Relaxed structures: SnGeO2

In SnGeO2, every Ge atom was replaced by Mg, Zn or Cd. Each began in the structure of SnGeO2, and the atoms and the lattice relaxed within its symmetry.

SnMgO2 (P4/nmm), relaxed in rev-vdW-DF2 (VASP):
{"group": "P4/nmm", "origin": 2, "cell": {"a": 3.11, "c": 11.395}, "sites": [["Mg", "2c", 0.25, 0.25, 0.0886], ["O", "2c", 0.25, 0.25, 0.5645], ["O", "2c", 0.25, 0.25, 0.9068], ["Sn", "2c", 0.25, 0.25, 0.369]]}
